Relaxed structures: ZnCrNiO4

In ZnCrNiO4, one O atom in 16 (next to 1 Cr, 2 Ni and 1 Zn) was replaced by N, F or S. All runs used one cell of 28 atoms, in which the atoms and the lattice relaxed.

ZnCrNiO4 (Imma), spin-polarized, relaxed in r2SCAN:
{"group": "Imma", "cell": {"a": 5.789, "b": 5.835, "c": 8.336}, "sites": [["Cr", "4a", 0, 0, 0], ["Ni", "4c", 0.25, 0.25, 0.25], ["O", "8h", 0, 0.0257, 0.2327], ["O", "8i", 0.2255, 0.25, 0.0026], ["Zn", "4e", 0, 0.25, 0.6308]]}

ZnCrNiO4 (Imma), spin-polarized, relaxed in PBEsol:
{"group": "Imma", "cell": {"a": 5.784, "b": 5.816, "c": 8.278}, "sites": [["Cr", "4a", 0, 0, 0], ["Ni", "4c", 0.25, 0.25, 0.25], ["O", "8h", 0, 0.0258, 0.2323], ["O", "8i", 0.2239, 0.25, 0.0016], ["Zn", "4e", 0, 0.25, 0.6317]]}

ZnCrNiO4 (Imma), spin-polarized, relaxed in HSE06:
{"group": "Imma", "cell": {"a": 5.717, "b": 5.831, "c": 8.457}, "sites": [["Cr", "4a", 0, 0, 0], ["Ni", "4c", 0.25, 0.25, 0.25], ["O", "8h", 0, 0.0341, 0.234], ["O", "8i", 0.2282, 0.25, 0.0037], ["Zn", "4e", 0, 0.25, 0.6291]]}

N substituting for O (next to 1 Cr, 2 Ni and 1 Zn) in ZnCrNiO4 (Imma), 1 in 16, spin-polarized, relaxed in r2SCAN:
28
Lattice="-5.7778 0 0 0 -5.8295 0.0265 0 -0.0376 8.3308" pbc="T T T"
O -4.474 -1.438 0.032
O -1.304 -1.438 0.032
Cr 0 -2.902 0.113
Zn -2.889 -4.409 1.116
N 0 -2.75 1.943
O 0 -0.137 1.94
Ni -4.35 -1.485 2.085
Ni -1.428 -1.485 2.085
O -2.889 -2.804 2.228
O -2.889 -0.176 2.218
Zn 0 -4.351 3.096
O -4.194 -1.485 4.127
O -1.584 -1.485 4.127
O -4.189 -4.403 4.216
O -1.588 -4.403 4.216
Cr -2.889 -2.943 4.175
Cr -2.889 -0.023 4.151
Zn 0 -1.509 5.259
O -2.889 -5.695 6.136
O -2.889 -3.083 6.121
Ni -4.338 -4.394 6.268
Ni -1.439 -4.394 6.268
O 0 -5.718 6.411
O 0 -3.107 6.393
Zn -2.889 -1.479 7.246
O -4.479 -4.395 8.324
O -1.299 -4.395 8.324
Cr 0 -5.852 8.35

N substituting for O (next to 1 Cr, 2 Ni and 1 Zn) in ZnCrNiO4 (Imma), 1 in 16, spin-polarized, relaxed in PBEsol:
28
Lattice="-5.7614 0 0 0 -5.8072 0.0331 0 -0.0471 8.2888" pbc="T T T"
O -4.47 -1.425 0.018
O -1.292 -1.425 0.018
Cr 0 -2.882 0.13
Zn -2.881 -4.401 1.121
N 0 -2.733 1.945
O 0 -0.137 1.92
Ni -4.344 -1.491 2.076
Ni -1.417 -1.491 2.076
O -2.881 -2.796 2.226
O -2.881 -0.184 2.213
Zn 0 -4.326 3.074
O -4.173 -1.488 4.12
O -1.588 -1.488 4.12
Cr -2.881 -0.03 4.132
O -4.171 -4.394 4.195
O -1.59 -4.394 4.195
Cr -2.881 -2.938 4.16
Zn 0 -1.52 5.246
O -2.881 -5.679 6.104
O -2.881 -3.081 6.087
Ni -4.327 -4.385 6.24
Ni -1.435 -4.385 6.24
O 0 -5.704 6.389
O 0 -3.108 6.372
Zn -2.881 -1.479 7.198
Cr 0 -5.833 8.309
O -4.472 -4.382 8.291
O -1.29 -4.382 8.291

N substituting for O (next to 1 Cr, 2 Ni and 1 Zn) in ZnCrNiO4 (Imma), 1 in 16, spin-polarized, relaxed in HSE06:
28
Lattice="-5.719 0 0 0 -5.8138 0.0207 0 -0.0286 8.4696" pbc="T T T"
Cr 0 -5.795 0.025
Cr 0 -2.904 0.122
Zn -2.86 -4.384 1.167
O 0 -0.155 1.946
N 0 -2.709 1.957
Ni -4.299 -1.474 2.129
Ni -1.42 -1.474 2.129
O -2.86 -0.197 2.248
O -2.86 -2.78 2.276
Zn 0 -4.35 3.15
Cr -2.86 -2.935 4.231
O -4.167 -1.481 4.194
O -1.552 -1.481 4.194
Cr -2.86 -0.021 4.227
O -4.172 -4.387 4.305
O -1.547 -4.387 4.305
Zn 0 -1.485 5.317
O -2.86 -3.12 6.225
O -2.86 -5.631 6.257
Ni -4.295 -4.374 6.354
Ni -1.424 -4.374 6.354
O 0 -5.637 6.512
O 0 -3.131 6.493
Zn -2.86 -1.49 7.353
O -4.436 -4.328 8.472
O -1.283 -4.328 8.472
O -4.451 -1.505 8.46
O -1.268 -1.505 8.46

F substituting for O (next to 1 Cr, 2 Ni and 1 Zn) in ZnCrNiO4 (Imma), 1 in 16, spin-polarized, relaxed in r2SCAN:
28
Lattice="-5.852 0 0 0 -5.8726 -0.0305 0 0.0432 8.2965" pbc="T T T"
O -4.54 -1.499 0.058
O -1.312 -1.499 0.058
Zn -2.926 -4.327 1.034
F 0 -2.941 1.954
O 0 -0.201 1.958
Ni -4.346 -1.404 2.059
Ni -1.506 -1.404 2.059
O -2.926 -2.72 2.169
O -2.926 -0.02 2.216
Zn 0 -4.617 3.184
Cr -2.926 -5.83 4.115
Cr -2.926 -2.894 4.133
O -4.247 -1.41 4.07
O -1.605 -1.41 4.07
O -4.233 -4.369 4.152
O -1.619 -4.369 4.152
Zn 0 -1.414 5.197
O -2.926 -5.708 6.061
O -2.926 -3.043 6.072
Ni -4.382 -4.372 6.199
Ni -1.47 -4.372 6.199
O 0 -5.688 6.317
O 0 -3.03 6.317
Zn -2.926 -1.439 7.233
O -4.546 -4.359 8.248
O -1.306 -4.359 8.248
Cr 0 -2.91 8.202
Cr 0 0.041 8.289

F substituting for O (next to 1 Cr, 2 Ni and 1 Zn) in ZnCrNiO4 (Imma), 1 in 16, spin-polarized, relaxed in PBEsol:
28
Lattice="-5.8351 0 0 0 -5.849 -0.0319 0 0.0452 8.2603" pbc="T T T"
O -4.538 -1.495 0.042
O -1.297 -1.495 0.042
Zn -2.918 -4.305 1.035
F 0 -2.936 1.934
O 0 -0.187 1.939
Ni -4.333 -1.391 2.05
Ni -1.502 -1.391 2.05
O -2.918 -2.717 2.172
O -2.918 -0.031 2.209
Zn 0 -4.594 3.166
Cr -2.918 -5.81 4.108
O -4.213 -4.35 4.129
O -1.622 -4.35 4.129
Cr -2.918 -2.881 4.114
O -4.225 -1.405 4.069
O -1.61 -1.405 4.069
Zn 0 -1.399 5.18
O -2.918 -5.676 6.034
O -2.918 -3.029 6.036
Ni -4.369 -4.352 6.173
Ni -1.466 -4.352 6.173
O 0 -5.66 6.296
O 0 -3.019 6.285
Zn -2.918 -1.433 7.193
O -4.539 -4.344 8.214
O -1.296 -4.344 8.214
Cr 0 -2.896 8.152
Cr 0 0.039 8.255

S substituting for O (next to 1 Cr, 2 Ni and 1 Zn) in ZnCrNiO4 (Imma), 1 in 16, spin-polarized, relaxed in r2SCAN:
28
Lattice="-5.8622 0 0 0 -5.8971 0.0026 0 -0.0035 8.4397" pbc="T T T"
Zn -2.931 -4.373 1.049
O 0 -0.154 1.941
S 0 -2.89 2.121
Ni -4.33 -1.4 2.105
Ni -1.533 -1.4 2.105
O -2.931 -0.066 2.241
O -2.931 -2.769 2.26
Zn 0 -4.769 3.391
Cr -2.931 -2.94 4.224
O -4.237 -1.454 4.191
O -1.625 -1.454 4.191
O -4.224 -4.462 4.321
O -1.638 -4.462 4.321
Cr -2.931 -0.004 4.272
Zn 0 -1.453 5.299
O -2.931 -5.811 6.189
O -2.931 -3.143 6.204
Ni -4.383 -4.432 6.33
Ni -1.48 -4.432 6.33
O 0 -5.701 6.435
O 0 -3.058 6.393
Zn -2.931 -1.499 7.336
O -4.54 -4.394 8.345
O -1.323 -4.394 8.345
Cr 0 -2.928 8.285
Cr 0 -5.881 8.418
O -4.547 -1.449 8.436
O -1.315 -1.449 8.436

S substituting for O (next to 1 Cr, 2 Ni and 1 Zn) in ZnCrNiO4 (Imma), 1 in 16, spin-polarized, relaxed in PBEsol:
28
Lattice="-5.8482 0 0 0 -5.873 0.012 0 -0.017 8.3913" pbc="T T T"
Zn -2.924 -4.355 1.066
O 0 -0.16 1.917
S 0 -2.875 2.1
Ni -4.323 -1.4 2.098
Ni -1.525 -1.4 2.098
O -2.924 -0.057 2.245
O -2.924 -2.756 2.265
Zn 0 -4.732 3.357
Cr -2.924 -5.88 4.246
Cr -2.924 -2.934 4.209
O -4.216 -1.458 4.185
O -1.632 -1.458 4.185
O -4.206 -4.446 4.295
O -1.642 -4.446 4.295
Zn 0 -1.463 5.278
O -2.924 -5.769 6.164
O -2.924 -3.12 6.161
Ni -4.373 -4.425 6.302
Ni -1.475 -4.425 6.302
O 0 -5.71 6.422
O 0 -3.085 6.353
Zn -2.924 -1.493 7.284
Cr 0 -2.938 8.243
O -4.536 -4.402 8.318
O -1.312 -4.402 8.318
Cr 0 -5.876 8.375
O -4.547 -1.461 8.376
O -1.302 -1.461 8.376

S substituting for O (next to 1 Cr, 2 Ni and 1 Zn) in ZnCrNiO4 (Imma), 1 in 16, spin-polarized, relaxed in HSE06:
28
Lattice="-5.8937 0 0 0 -5.9315 0.0065 0 -0.0091 8.3444" pbc="T T T"
O -4.58 -1.438 0.038
O -1.314 -1.438 0.038
Zn -2.947 -4.413 0.987
O 0 -0.119 1.947
S 0 -2.872 2.127
Ni -4.347 -1.404 2.08
Ni -1.547 -1.404 2.08
O -2.947 -2.838 2.217
O -2.947 -0.098 2.168
Zn 0 -4.79 3.415
O -4.251 -1.484 4.103
O -1.643 -1.484 4.103
Cr -2.947 -2.967 4.185
Cr -2.947 -0.029 4.232
O -4.251 -4.49 4.371
O -1.643 -4.49 4.371
Zn 0 -1.456 5.203
O -2.947 -5.904 6.16
O -2.947 -3.239 6.194
O 0 -5.669 6.312
Ni -4.405 -4.464 6.262
Ni -1.489 -4.464 6.262
O 0 -3.02 6.291
Zn -2.947 -1.523 7.293
O -4.563 -4.419 8.156
O -1.331 -4.419 8.156
Cr 0 -2.928 8.184
Cr 0 -5.916 8.322
